Nb4RhCu (Cmmm)

Nb4RhCu was derived from Hf4RhCu (Cmmm) by replacing Hf by Nb.

We optimised the atoms and lattice with plane-wave r2SCAN in VASP, keeping the symmetry. For comparison we relaxed it with PBEsol (VASP), the machine-learned potential PET-MAD-S 1.6 and r2SCAN-L (VASP).

Computing times, on virtual CPUs of a shared Intel Xeon server
Method | k-points | One run
r2SCAN (VASP) | 9×9×8 | 3.5 min on 12 CPUs
PBEsol (VASP) | 9×9×8 | 3.4 min on 2 CPUs
r2SCAN-L (VASP) | 9×9×8 | 2.4 min on 12 CPUs
r2SCAN+rVV10 (VASP) | 9×9×8 | 5.7 min on 16 CPUs
PET-MAD-S 1.6 | n/a | under 1 s on 1 CPU
One run is the wall time to compute the 6-atom cell from scratch, at fixed geometry with those k-points, plus any analysis of its bands, orbitals and charges, which differs between methods.

A machine-learned potential finds that this structure, once disturbed, distorts and gains at least 25 meV per atom. Optical values are for the mean permittivity over polarisations, from direct transitions, broadened by 0.1 eV or more, and lack excitons, local fields and phonons. They have a k-mesh of their own (14×14×14), which can leave them a few per cent off. Free electrons have Gaussian fillings of 0.2 eV here, and an assumed damping of 0.1 eV. In tests on known metals, the reflectance of orange or red light was typically 5 points off, but up to 30 in coloured ones such as copper and gold. In tests on known crystals, the index and extinction at 193 nm were typically 0.1 off, and at times 0.6. r2SCAN-L is an orbital-free form of r2SCAN, which takes the density's Laplacian in place of the kinetic energy density. The density of states is a broadened average over interpolated bands, and can be 20% or more from the value at the Fermi level itself.

Formation energy (eV/atom): r2SCAN gives 0.008, PBEsol gives 0.028, PET-MAD-S 1.6 gives −0.096, r2SCAN-L gives 0.022
Volume per atom (Å³): r2SCAN gives 16.53, PBEsol gives 16.14, PET-MAD-S 1.6 gives 16.48, r2SCAN-L gives 16.70
Reflectance at 589 nm (%): r2SCAN gives 59.8, PBEsol gives 60.9
Refractive index at 589 nm: r2SCAN gives 3.27, PBEsol gives 3.43
Extinction coefficient at 193 nm: r2SCAN gives 2.60, PBEsol gives 2.57
Bulk modulus (GPa): PET-MAD-S 1.6 gives 178
Density of states at E_F (states/eV per atom): r2SCAN gives 0.97, PBEsol gives 1.00, r2SCAN-L gives 1.09

It has no band gap in r2SCAN, and the states at the Fermi level are mainly Nb d.

At 0 K, PET-MAD-S 1.6 finds no imaginary vibration in a supercell of 48 atoms.

The crystal is orthorhombic (Cmmm). Its primitive cell in POSCAR format:
Nb4RhCu
1.0
2.3031 -4.5569 0
2.3031 4.5569 0
0 0 4.7251
Cu Rh Nb
1 1 4
Direct
0.5 0.5 0.5
0 0 0
0.6645 0.3355 0
0.3355 0.6645 0
0.8369 0.1631 0.5
0.1631 0.8369 0.5